Relaxed structures: InGa3As4

The amount of Si in InGa3As4 was varied, by putting it in place of one As atom in cells of 32, 16 and 8 atoms. In each cell the atoms and the lattice relaxed.

InGa3As4 (P-43m), relaxed in LDA (Quantum ESPRESSO):
{"group": "P-43m", "cell": {"a": 5.716}, "sites": [["As", "4e", 0.2405, 0.2405, 0.2405], ["Ga", "3d", 0, 0, 0.5], ["In", "1b", 0.5, 0.5, 0.5]]}

InGa3As4 (P-43m), relaxed in MS2 (GPAW):
{"group": "P-43m", "cell": {"a": 5.787}, "sites": [["As", "4e", 0.2412, 0.2412, 0.2412], ["Ga", "3d", 0, 0, 0.5], ["In", "1b", 0.5, 0.5, 0.5]]}

Si substituting for As in InGa3As4 (P-43m), 6.25% Si, relaxed in r2SCAN (VASP):
{"group": "R3m", "cell": {"a": 16.334, "c": 10.001}, "sites": [["As", "9b", 0.0804, 0.1609, 0.1702], ["As", "9b", 0.1667, 0.3335, 0.8239], ["As", "9b", 0.172, 0.086, 0.8364], ["As", "18c", 0.0071, 0.2534, 0.5029], ["Ga", "9b", 0.0812, 0.1624, 0.4194], ["Ga", "9b", 0.1661, 0.0831, 0.0834], ["Ga", "18c", 0.0834, 0.4167, 0.4167], ["In", "3a", 0, 0, 0.742], ["In", "9b", 0.167, 0.3341, 0.0839], ["Si", "3a", 0, 0, 0.4886]]}

Si substituting for As in InGa3As4 (P-43m), 6.25% Si, relaxed in PBE (GPAW):
{"group": "R3m", "cell": {"a": 16.587, "c": 10.157}, "sites": [["As", "9b", 0.0001, 0.5001, 0.0087], ["As", "9b", 0.0857, 0.1713, 0.6638], ["As", "9b", 0.1615, 0.0808, 0.3297], ["As", "18c", 0.0867, 0.4136, 0.6643], ["Ga", "9b", 0.083, 0.166, 0.4163], ["Ga", "9b", 0.1622, 0.0811, 0.0802], ["Ga", "18c", 0.0001, 0.2498, 0.7503], ["In", "3a", 0, 0, 0.7578], ["In", "9b", 0.0007, 0.5003, 0.7496], ["Si", "3a", 0, 0, 0.0097]]}

Si substituting for As in InGa3As4 (P-43m), 12.5% Si, relaxed in r2SCAN (VASP):
{"group": "R3m", "cell": {"a": 8.159, "c": 19.993}, "sites": [["As", "3a", 0, 0, 0.0044], ["As", "9b", 0.1718, 0.3435, 0.3312], ["As", "9b", 0.1742, 0.3484, 0.832], ["Ga", "9b", 0.0012, 0.5006, 0.3752], ["Ga", "9b", 0.1704, 0.3407, 0.2069], ["In", "3a", 0, 0, 0.3791], ["In", "3a", 0, 0, 0.8742], ["Si", "3a", 0, 0, 0.5063]]}

Si substituting for As in InGa3As4 (P-43m), 12.5% Si, relaxed in PBE (GPAW):
{"group": "R3m", "cell": {"a": 8.285, "c": 20.304}, "sites": [["As", "3a", 0, 0, 0.996], ["As", "9b", 0.0089, 0.5045, 0.0019], ["As", "9b", 0.014, 0.507, 0.5011], ["Ga", "9b", 0.0078, 0.5039, 0.1264], ["Ga", "9b", 0.1674, 0.3347, 0.9581], ["In", "3a", 0, 0, 0.1258], ["In", "3a", 0, 0, 0.621], ["Si", "3a", 0, 0, 0.4945]]}

Si substituting for As in InGa3As4 (P-43m), 25% Si, relaxed in r2SCAN (VASP):
{"group": "R3m", "cell": {"a": 8.205, "c": 9.836}, "sites": [["As", "9b", 0.1735, 0.3471, 0.3348], ["Ga", "9b", 0.1694, 0.3388, 0.5879], ["In", "3a", 0, 0, 0.2476], ["Si", "3a", 0, 0, 0.9844]]}

Si substituting for As in InGa3As4 (P-43m), 25% Si, relaxed in PBE (GPAW):
{"group": "R3m", "cell": {"a": 8.331, "c": 9.987}, "sites": [["As", "9b", 0.1729, 0.3458, 0.3345], ["Ga", "9b", 0.1694, 0.3388, 0.5878], ["In", "3a", 0, 0, 0.2475], ["Si", "3a", 0, 0, 0.9857]]}

Si substituting for As in InGa3As4 (P-43m), 25% Si, relaxed in LDA (Quantum ESPRESSO):
{"group": "R3m", "cell": {"a": 8.111, "c": 9.708}, "sites": [["As", "9b", 0.1733, 0.3466, 0.3349], ["Ga", "9b", 0.1693, 0.3386, 0.5882], ["In", "3a", 0, 0, 0.2469], ["Si", "3a", 0, 0, 0.984]]}

Si substituting for As in InGa3As4 (P-43m), 25% Si, relaxed in MS2 (GPAW):
{"group": "R3m", "cell": {"a": 8.227, "c": 9.845}, "sites": [["As", "9b", 0.173, 0.346, 0.3344], ["Ga", "9b", 0.169, 0.3379, 0.5877], ["In", "3a", 0, 0, 0.2484], ["Si", "3a", 0, 0, 0.9851]]}
